Relaxed structures: Ti2RuNiGe2

Films of Ti2RuNiGe2 with (100) faces were cut to different thicknesses. Each has the bulk's composition, and bare surfaces. Indices refer to the conventional cell of the ordered crystal (Pmn21). The in-plane lattice was held at the bulk's, and all atoms relaxed.

The (100) surface of Ti2RuNiGe2 (Pmn21), 3.8 Å film, relaxed in r2SCAN:
12
Lattice="6.2872 0 0 0 7.2549 0 0 0 14.8967" pbc="T T F"
Ge 5.997 0.566 6.057
Ge 3.133 2.852 6.151
Ru 0.409 3.138 6.534
Ni 3.673 0.525 6.888
Ti 4.703 5.163 6.998
Ti 1.276 5.894 6.987
Ti 1.584 1.535 7.899
Ti 5.011 2.266 7.91
Ni 2.614 4.152 8.009
Ru 5.879 6.766 8.363
Ge 3.155 6.479 8.746
Ge 0.29 4.194 8.84

The (100) surface of Ti2RuNiGe2 (Pmn21), 3.8 Å film, relaxed in PBEsol:
12
Lattice="6.2361 0 0 0 7.2374 0 0 0 14.8967" pbc="T T F"
Ge 5.965 0.645 6.042
Ge 3.1 2.786 6.14
Ru 0.432 3.151 6.588
Ni 3.638 0.491 6.9
Ti 4.639 5.112 6.984
Ti 1.271 5.909 6.974
Ti 1.598 1.494 7.912
Ti 4.965 2.29 7.923
Ni 2.598 4.11 7.997
Ru 5.804 6.769 8.308
Ge 3.136 6.405 8.757
Ge 0.271 4.264 8.854

The (100) surface of Ti2RuNiGe2 (Pmn21), 5.7 Å film, relaxed in r2SCAN:
18
Lattice="6.2872 0 0 0 7.2549 0 0 0 16.7935" pbc="T T F"
Ge 5.547 0.172 6.037
Ge 2.583 3.341 6.312
Ni 3.365 1.04 6.535
Ru 0.117 2.57 6.5
Ti 4.967 4.683 6.702
Ti 1.821 6.176 6.769
Ti 1.623 1.536 8.397
Ti 4.939 2.153 8.397
Ge 0.749 4.166 8.397
Ni 3.205 4.431 8.397
Ru 0.085 6.622 8.397
Ge 3.849 6.794 8.397
Ti 1.821 6.176 10.025
Ti 4.967 4.683 10.091
Ni 3.365 1.04 10.259
Ru 0.117 2.57 10.293
Ge 2.583 3.341 10.481
Ge 5.547 0.172 10.756

The (100) surface of Ti2RuNiGe2 (Pmn21), 5.7 Å film, relaxed in PBEsol:
18
Lattice="6.2361 0 0 0 7.2374 0 0 0 16.7935" pbc="T T F"
Ge 5.523 0.219 6.082
Ge 2.589 3.316 6.323
Ni 3.309 1.01 6.543
Ru 0.111 2.609 6.502
Ti 4.945 4.716 6.712
Ti 1.818 6.094 6.782
Ti 1.561 1.484 8.397
Ti 4.853 2.175 8.397
Ge 0.745 4.137 8.397
Ni 3.193 4.412 8.397
Ru 0.084 6.6 8.397
Ge 3.807 6.783 8.397
Ti 1.818 6.094 10.012
Ti 4.945 4.716 10.082
Ni 3.309 1.01 10.251
Ru 0.111 2.609 10.291
Ge 2.589 3.316 10.471
Ge 5.523 0.219 10.712

The (100) surface of Ti2RuNiGe2 (Pmn21), 7.6 Å film, relaxed in r2SCAN:
24
Lattice="6.2872 0 0 0 7.2549 0 0 0 18.6902" pbc="T T F"
Ge 5.828 0.823 5.988
Ge 3.144 2.748 6.246
Ru 0.68 2.947 6.58
Ni 3.614 0.478 6.782
Ti 4.486 4.976 6.812
Ti 1.298 6.093 6.8
Ru 5.744 6.754 8.142
Ti 1.593 1.528 8.226
Ti 4.92 2.226 8.209
Ni 2.599 4.131 8.226
Ge 0.185 4.383 8.485
Ge 3.178 6.441 8.596
Ge 3.109 2.814 10.095
Ge 6.102 0.755 10.205
Ni 3.689 0.504 10.464
Ru 0.543 3.126 10.548
Ti 4.694 5.156 10.465
Ti 1.367 5.854 10.481
Ti 1.801 1.348 11.878
Ti 4.989 2.465 11.891
Ni 2.673 4.106 11.908
Ru 5.607 6.575 12.11
Ge 3.143 6.375 12.445
Ge 0.459 4.451 12.702

The (100) surface of Ti2RuNiGe2 (Pmn21), 7.6 Å film, relaxed in PBEsol:
24
Lattice="6.2361 0 0 0 7.2374 0 0 0 18.6902" pbc="T T F"
Ge 5.825 0.907 6.026
Ge 3.134 2.732 6.252
Ru 0.701 3.014 6.604
Ni 3.61 0.478 6.787
Ti 4.477 4.923 6.828
Ti 1.31 6.012 6.815
Ru 5.716 6.735 8.102
Ti 1.593 1.506 8.225
Ti 4.866 2.241 8.244
Ni 2.587 4.1 8.248
Ge 0.173 4.374 8.536
Ge 3.173 6.403 8.582
Ge 3.063 2.784 10.108
Ge 6.063 0.755 10.154
Ni 3.649 0.481 10.442
Ti 1.37 5.86 10.447
Ti 4.643 5.125 10.465
Ru 0.52 3.116 10.589
Ti 1.759 1.304 11.862
Ti 4.926 2.393 11.876
Ni 2.627 4.097 11.903
Ru 5.535 6.633 12.086
Ge 3.102 6.351 12.438
Ge 0.411 4.526 12.664
